Relaxed structures: TiFeB2

Films of TiFeB2 were cut with (100) or (110) faces. Each has the bulk's composition, and bare surfaces. Indices refer to the conventional cell of the ordered crystal (Pmn21). The in-plane lattice was held at the bulk's, and all atoms relaxed.

The (110) surface of TiFeB2 (Pmn21), 8.0 Å film, spin-polarized, not the ground state, relaxed in PBE:
24
Lattice="4.3841 0 0 0 6.346 0 0 0 20.6831" pbc="T T F"
B 2.858 0.713 6.829
Fe 0.739 1.066 7.071
Ti 3.803 3.312 7.21
B 3.839 5.848 7.637
B 1.661 2.731 7.695
Ti 1.643 5.055 8.061
Fe 2.713 1.099 8.768
B 0.396 0.456 8.929
B 2.596 3.13 9.116
Fe 0.516 2.54 9.443
Ti 3.829 4.928 9.861
B 1.713 4.155 10.237
B 3.905 0.865 10.446
Ti 1.637 0.092 10.822
Fe 2.708 2.479 11.24
B 0.404 1.889 11.567
B 2.588 4.564 11.754
Fe 0.52 3.92 11.915
Ti 3.835 6.311 12.622
B 3.853 2.289 12.988
B 1.647 5.517 13.046
Ti 1.611 1.708 13.473
Fe 2.931 3.954 13.612
B 0.666 4.306 13.854
